Relaxed structures: Nb4VC2N3

One point defect at a time was put into Nb4VC2N3: N vacancy (site 3 of 3); V vacancy; Nb vacancy (site 2 of 4). The perfect cell has 50 atoms. Its lattice was held, and the atoms relaxed.

Nb4VC2N3 (Amm2), relaxed in r2SCAN:
{"group": "Amm2", "cell": {"a": 2.827, "b": 2.961, "c": 25.475}, "sites": [["C", "2a", 0, 0, 0.537], ["C", "2a", 0, 0, 0.7304], ["N", "2a", 0, 0, 0.1301], ["N", "2a", 0, 0, 0.3349], ["N", "2a", 0, 0, 0.9349], ["Nb", "2b", 0.5, 0, 0.2657], ["Nb", "2b", 0.5, 0, 0.4701], ["Nb", "2b", 0.5, 0, 0.6629], ["Nb", "2b", 0.5, 0, 0.8683], ["V", "2b", 0.5, 0, 0.0656]]}

Nb4VC2N3 (Amm2), relaxed in PBEsol:
{"group": "Amm2", "cell": {"a": 2.813, "b": 2.939, "c": 25.279}, "sites": [["C", "2a", 0, 0, 0.5372], ["C", "2a", 0, 0, 0.7304], ["N", "2a", 0, 0, 0.1298], ["N", "2a", 0, 0, 0.3348], ["N", "2a", 0, 0, 0.935], ["Nb", "2b", 0.5, 0, 0.2657], ["Nb", "2b", 0.5, 0, 0.4701], ["Nb", "2b", 0.5, 0, 0.6627], ["Nb", "2b", 0.5, 0, 0.8682], ["V", "2b", 0.5, 0, 0.0661]]}

A neutral N vacancy (site 3 of 3) in Nb4VC2N3 (Amm2), 50-atom cell, relaxed in r2SCAN:
49
Lattice="5.6548 2.9609 0 2.8274 -5.9217 0 -2.8274 -1.4804 -12.7375" pbc="T T T"
Nb 1.413 -5.925 -11.976
Nb -1.413 -2.96 -11.982
Nb 1.414 -2.961 -11.976
Nb 4.241 -2.962 -11.982
Nb 1.415 0.003 -11.976
N 0.001 -4.445 -11.084
N 2.831 -4.44 -11.078
N -0.003 -1.481 -11.078
N 2.827 -1.477 -11.084
N 2.827 1.48 -11.084
Nb 1.414 -4.441 -9.379
Nb 4.243 -4.441 -9.38
Nb -1.415 -1.481 -9.38
Nb 1.413 -1.481 -9.379
Nb 4.241 -1.48 -9.382
N -0.002 -2.962 -8.528
N 2.83 -2.96 -8.528
N 5.657 -2.959 -8.527
N 0 0 -8.525
N 2.825 -0.001 -8.527
Nb 1.413 -5.92 -6.76
Nb 1.414 -2.961 -6.761
Nb 4.237 -2.963 -6.766
Nb 1.414 -0.002 -6.76
Nb 4.245 0.002 -6.766
C 2.828 -1.487 -5.867
C 5.654 -1.474 -5.867
C 2.827 1.48 -5.862
C 2.829 -4.445 -5.842
C -0.001 -1.477 -5.842
Nb 1.39 -4.428 -4.161
Nb 4.258 -4.432 -4.152
Nb 1.437 -1.493 -4.161
Nb 4.224 1.471 -4.152
Nb 4.241 -1.48 -4.144
N 2.828 -2.975 -3.328
N 5.655 -2.957 -3.314
N 2.827 -0.004 -3.314
N 5.655 0.014 -3.328
V 1.414 -2.961 -1.686
V 4.237 -2.961 -1.683
V 4.246 0 -1.683
V 7.019 -2.959 -1.636
V 1.463 -0.002 -1.636
C 2.827 -4.481 -1.008
C 5.656 1.52 -1.008
C 2.831 -1.481 -0.941
C 5.652 -1.48 -0.941
C 2.827 1.48 -0.929

A neutral N vacancy (site 3 of 3) in Nb4VC2N3 (Amm2), 50-atom cell, relaxed in PBEsol:
49
Lattice="5.6257 2.9392 0 2.8129 -5.8784 0 -2.8129 -1.4696 -12.6394" pbc="T T T"
Nb 1.405 -5.881 -11.885
Nb -1.407 -2.939 -11.89
Nb 1.406 -2.939 -11.882
Nb 4.219 -2.94 -11.89
Nb 1.408 0.003 -11.885
N 0.001 -4.412 -11
N 2.816 -4.408 -10.995
N -0.003 -1.471 -10.995
N 2.812 -1.466 -11
N 2.813 1.47 -11.001
Nb 1.407 -4.409 -9.305
Nb 4.221 -4.408 -9.306
Nb -1.408 -1.47 -9.306
Nb 1.406 -1.47 -9.305
Nb 4.219 -1.47 -9.308
N -0.002 -2.941 -8.459
N 2.815 -2.938 -8.459
N 5.628 -2.938 -8.458
N 0 0 -8.456
N 2.811 -0.001 -8.458
Nb 1.406 -5.877 -6.706
Nb 1.406 -2.939 -6.71
Nb 4.216 -2.942 -6.713
Nb 1.407 -0.002 -6.706
Nb 4.222 0.002 -6.713
C 2.814 -4.411 -5.797
C -0.001 -1.468 -5.797
C 2.814 -1.477 -5.82
C 5.625 -1.462 -5.82
C 2.813 1.47 -5.814
Nb 1.384 -4.399 -4.12
Nb 4.234 -4.403 -4.112
Nb 1.428 -1.479 -4.12
Nb 4.219 -1.47 -4.108
Nb 4.204 1.464 -4.112
N 2.812 -2.953 -3.295
N 5.624 -2.935 -3.282
N 2.814 -0.004 -3.282
N 5.626 0.014 -3.295
V 1.406 -2.939 -1.684
V 4.214 -2.941 -1.68
V 4.224 0.001 -1.68
V 6.985 -2.937 -1.643
V 1.454 -0.002 -1.643
C 2.812 -4.45 -1.002
C 5.626 1.511 -1.002
C 2.817 -1.469 -0.94
C 5.621 -1.47 -0.94
C 2.813 1.47 -0.93

A neutral V vacancy in Nb4VC2N3 (Amm2), 50-atom cell, relaxed in r2SCAN:
49
Lattice="5.6548 2.9609 0 2.8274 -5.9217 0 -2.8274 -1.4804 -12.7375" pbc="T T T"
Nb -1.416 -2.959 -11.958
Nb 1.416 -2.962 -11.958
Nb 4.247 -2.938 -12.035
Nb 1.408 -0.023 -12.035
Nb 1.414 -5.922 -11.931
N -0.024 -4.446 -11.073
N 2.846 -4.447 -11.093
N 5.636 -4.436 -11.093
N 0.024 -1.476 -11.073
N 2.827 -1.48 -11.08
Nb 1.412 -4.442 -9.369
Nb 4.241 -4.441 -9.397
Nb -1.412 -1.48 -9.369
Nb 1.415 -1.481 -9.383
Nb 4.24 -1.48 -9.383
N 0 -2.961 -8.516
N 2.828 -2.965 -8.53
N 5.651 -2.962 -8.524
N 0.004 0.001 -8.524
N 2.827 0.004 -8.53
Nb 1.414 -5.922 -6.753
Nb 1.414 -2.972 -6.757
Nb 4.242 -2.957 -6.778
Nb 1.413 -0.004 -6.778
Nb 4.241 0.011 -6.757
C 2.822 -4.442 -5.868
C -0.004 -1.483 -5.86
C 2.827 -1.48 -5.884
C 5.658 -1.478 -5.86
C 2.833 1.481 -5.868
Nb 4.241 -4.441 -4.166
Nb 1.416 -1.497 -4.164
Nb 4.239 -1.464 -4.164
Nb 1.412 -4.501 -4.129
Nb 4.242 1.54 -4.129
N 5.568 -2.957 -3.415
N 0.087 -0.004 -3.415
N 2.826 -2.963 -3.317
N 2.829 0.002 -3.317
N 5.655 0 -3.329
V 4.246 -2.973 -1.705
V 1.418 -2.921 -1.66
V 1.409 0.012 -1.705
V 4.237 -0.04 -1.66
C 2.827 -1.48 -0.956
C 2.932 -4.229 -0.877
C 5.585 -1.299 -0.875
C 2.723 1.268 -0.877
C 5.725 1.299 -0.875

A neutral V vacancy in Nb4VC2N3 (Amm2), 50-atom cell, relaxed in PBEsol:
49
Lattice="5.6257 2.9392 0 2.8129 -5.8784 0 -2.8129 -1.4696 -12.6394" pbc="T T T"
Nb -1.409 -2.938 -11.871
Nb 1.409 -2.941 -11.871
Nb 4.225 -2.923 -11.944
Nb 1.401 -0.016 -11.944
Nb 1.406 -5.878 -11.85
N -0.022 -4.414 -10.993
N 2.829 -4.412 -11.004
N 5.609 -4.406 -11.004
N 0.022 -1.464 -10.993
N 2.813 -1.47 -11
Nb 1.405 -4.41 -9.298
Nb 4.219 -4.409 -9.322
Nb -1.405 -1.469 -9.298
Nb 1.408 -1.469 -9.311
Nb 4.218 -1.47 -9.311
N 2.813 -2.942 -8.461
N 5.622 -2.94 -8.456
N 0.003 0.001 -8.456
N 2.813 0.003 -8.461
N 0 -2.939 -8.449
Nb 1.406 -5.878 -6.699
Nb 1.406 -2.95 -6.705
Nb 4.22 -2.936 -6.722
Nb 1.405 -0.004 -6.722
Nb 4.22 0.011 -6.705
C 2.806 -4.41 -5.818
C -0.005 -1.472 -5.812
C 2.813 -1.47 -5.839
C 5.63 -1.468 -5.812
C 2.82 1.471 -5.818
Nb 1.405 -4.466 -4.079
Nb 4.219 -4.409 -4.128
Nb 1.409 -1.486 -4.126
Nb 4.217 -1.453 -4.126
Nb 4.221 1.526 -4.079
N 5.545 -2.933 -3.383
N 0.081 -0.006 -3.383
N 2.818 -2.939 -3.286
N 2.808 0 -3.286
N 5.626 0 -3.3
V 1.417 -2.91 -1.662
V 4.237 -2.942 -1.697
V 1.389 0.003 -1.697
V 4.209 -0.029 -1.662
C 2.813 -1.47 -0.955
C 2.906 -4.206 -0.882
C 5.565 -1.289 -0.878
C 2.719 1.267 -0.882
C 5.686 1.289 -0.878

A neutral Nb vacancy (site 2 of 4) in Nb4VC2N3 (Amm2), 50-atom cell, relaxed in r2SCAN:
49
Lattice="5.6548 2.9609 0 2.8274 -5.9217 0 -2.8274 -1.4804 -12.7375" pbc="T T T"
Nb 1.415 -5.865 -11.969
Nb -1.416 -2.953 -11.969
Nb 1.413 -3.017 -11.969
Nb 4.241 -2.961 -11.999
Nb 1.416 -0.008 -11.969
N -0.056 -4.437 -11.198
N 2.883 -4.445 -11.198
N 5.634 -4.426 -11.052
N 2.848 -1.496 -11.052
N 0 -1.48 -11.05
Nb 4.09 -4.458 -9.373
Nb 4.393 -1.464 -9.373
Nb 1.447 -1.523 -9.329
Nb -1.447 -1.438 -9.329
N 2.827 0 -8.557
N 5.571 -3.083 -8.483
N -0.054 -2.856 -8.485
N 2.912 -2.839 -8.483
N 0.054 -0.105 -8.485
Nb 1.407 -5.943 -6.814
Nb 4.241 -2.961 -6.767
Nb 1.421 -2.94 -6.814
Nb 1.412 -0.02 -6.773
Nb 4.243 0.02 -6.773
C 2.817 -4.448 -5.897
C 5.664 -4.431 -5.871
C 0 -1.48 -5.874
C 2.818 -1.491 -5.871
C 5.666 -1.474 -5.897
Nb 1.414 -4.441 -4.178
Nb 1.414 -1.477 -4.154
Nb 4.241 1.477 -4.154
Nb 4.242 -4.438 -4.148
Nb 4.24 -1.484 -4.148
N 2.823 -5.919 -3.32
N 2.821 -2.96 -3.311
N 5.661 -2.962 -3.311
N 2.827 0 -3.309
N 5.659 -0.003 -3.32
V 1.406 -2.951 -1.682
V 4.241 -2.961 -1.665
V 7.076 -2.971 -1.682
V 1.414 0.019 -1.662
V 4.241 -0.019 -1.662
C 2.843 -4.446 -0.94
C 2.83 -1.474 -0.927
C 5.639 -1.476 -0.94
C 2.825 1.474 -0.927
C 5.655 1.48 -0.947

A neutral Nb vacancy (site 2 of 4) in Nb4VC2N3 (Amm2), 50-atom cell, relaxed in PBEsol:
49
Lattice="5.6257 2.9392 0 2.8129 -5.8784 0 -2.8129 -1.4696 -12.6394" pbc="T T T"
Nb 1.407 -5.825 -11.865
Nb 1.406 -2.993 -11.865
Nb -1.409 -2.929 -11.877
Nb 4.219 -2.939 -11.905
Nb 1.409 -0.01 -11.877
N -0.053 -4.404 -11.114
N 2.866 -4.413 -11.114
N 5.601 -4.397 -10.971
N 0 -1.47 -10.971
N 2.838 -1.481 -10.971
Nb 4.071 -4.426 -9.3
Nb 1.439 -1.519 -9.263
Nb 4.368 -1.453 -9.3
Nb -1.439 -1.421 -9.263
N 2.813 0 -8.491
N 5.541 -3.06 -8.415
N -0.053 -2.834 -8.418
N 2.898 -2.819 -8.415
N 0.053 -0.106 -8.418
Nb 1.4 -5.893 -6.764
Nb 1.412 -2.925 -6.764
Nb 4.219 -2.939 -6.714
Nb 1.406 -0.02 -6.722
Nb 4.22 0.02 -6.722
C 2.804 -4.416 -5.847
C 5.635 -4.399 -5.826
C 0 -1.47 -5.83
C 2.804 -1.48 -5.826
C 5.635 -1.462 -5.847
Nb 1.406 -4.409 -4.139
Nb 4.22 -4.405 -4.111
Nb 1.407 -1.467 -4.118
Nb 4.219 -1.473 -4.111
Nb 4.219 1.467 -4.118
N 2.81 -5.877 -3.285
N 2.808 -2.938 -3.276
N 5.631 -2.94 -3.276
N 2.813 0 -3.273
N 5.629 -0.001 -3.285
V 1.401 -2.931 -1.678
V 4.219 -2.939 -1.658
V 7.037 -2.948 -1.678
V 1.407 0.014 -1.661
V 4.218 -0.014 -1.661
C 2.827 -4.412 -0.938
C 2.816 -1.463 -0.925
C 5.612 -1.467 -0.938
C 2.81 1.463 -0.925
C 5.626 1.47 -0.946
